Relaxed structures: MgCuF4

In MgCuF4, a fraction x of the Mg atoms was replaced by Be. Every composition used one cell of 12 atoms with 2 of these sites, and the atoms and the lattice relaxed.

MgCuF4 (P21/c), spin-polarized, relaxed in BEEF-vdW (VASP):
{"group": "P2_1/c", "cell": {"a": 5.546, "b": 4.729, "c": 5.849, "beta": 110.88}, "sites": [["Cu", "2a", 0, 0, 0], ["F", "4e", 0.1648, 0.2052, 0.3861], ["F", "4e", 0.3484, 0.6947, 0.6644], ["Mg", "2d", 0.5, 0, 0.5]]}

MgCuF4 (P21/c), spin-polarized, relaxed in HISS (our DFT code):
{"group": "P2_1/c", "cell": {"a": 5.45, "b": 4.617, "c": 5.691, "beta": 110.89}, "sites": [["Cu", "2a", 0, 0, 0], ["F", "4e", 0.1639, 0.2061, 0.3829], ["F", "4e", 0.3457, 0.6951, 0.6619], ["Mg", "2d", 0.5, 0, 0.5]]}

MgBeCu2F8 (P-1), spin-polarized, unstable to distortion according to a learned potential, relaxed in PBEsol (our DFT code) (doubtful: two programs disagree under PBEsol):
{"group": "P-1", "cell": {"a": 4.559, "b": 5.237, "c": 5.535, "alpha": 68.6, "beta": 89.11, "gamma": 88.15}, "sites": [["Be", "1g", 0, 0.5, 0.5], ["Cu", "1a", 0, 0, 0], ["Cu", "1f", 0.5, 0, 0.5], ["F", "2i", 0.1803, 0.6309, 0.1937], ["F", "2i", 0.1972, 0.21, 0.5957], ["F", "2i", 0.2827, 0.6665, 0.6617], ["F", "2i", 0.3109, 0.1486, 0.1146], ["Mg", "1e", 0.5, 0.5, 0]]}

MgBeCu2F8 (P-1), spin-polarized, unstable to distortion according to a learned potential, relaxed in r2SCAN (our DFT code) (doubtful: two programs disagree under PBEsol):
{"group": "P-1", "cell": {"a": 4.554, "b": 5.225, "c": 5.515, "alpha": 69.08, "beta": 89.09, "gamma": 88.05}, "sites": [["Be", "1g", 0, 0.5, 0.5], ["Cu", "1a", 0, 0, 0], ["Cu", "1f", 0.5, 0, 0.5], ["F", "2i", 0.183, 0.6335, 0.192], ["F", "2i", 0.1966, 0.2135, 0.5918], ["F", "2i", 0.2824, 0.6683, 0.6639], ["F", "2i", 0.3103, 0.1519, 0.1093], ["Mg", "1e", 0.5, 0.5, 0]]}

MgBeCu2F8 (P-1), spin-polarized, unstable to distortion according to a learned potential, relaxed in BEEF-vdW (VASP):
{"group": "P-1", "cell": {"a": 4.685, "b": 5.36, "c": 5.807, "alpha": 68.09, "beta": 88.88, "gamma": 86.96}, "sites": [["Be", "1g", 0, 0.5, 0.5], ["Cu", "1a", 0, 0, 0], ["Cu", "1f", 0.5, 0, 0.5], ["F", "2i", 0.1872, 0.64, 0.1849], ["F", "2i", 0.1939, 0.2327, 0.5856], ["F", "2i", 0.2908, 0.6817, 0.6711], ["F", "2i", 0.3026, 0.1562, 0.1097], ["Mg", "1e", 0.5, 0.5, 0]]}

MgBeCu2F8 (P-1), spin-polarized, unstable to distortion according to a learned potential, relaxed in HISS (our DFT code):
{"group": "P-1", "cell": {"a": 4.571, "b": 5.235, "c": 5.541, "alpha": 68.66, "beta": 89.21, "gamma": 87.9}, "sites": [["Be", "1g", 0, 0.5, 0.5], ["Cu", "1a", 0, 0, 0], ["Cu", "1f", 0.5, 0, 0.5], ["F", "2i", 0.1828, 0.6364, 0.1882], ["F", "2i", 0.195, 0.2185, 0.5902], ["F", "2i", 0.2855, 0.6721, 0.6636], ["F", "2i", 0.3085, 0.1529, 0.1099], ["Mg", "1e", 0.5, 0.5, 0]]}
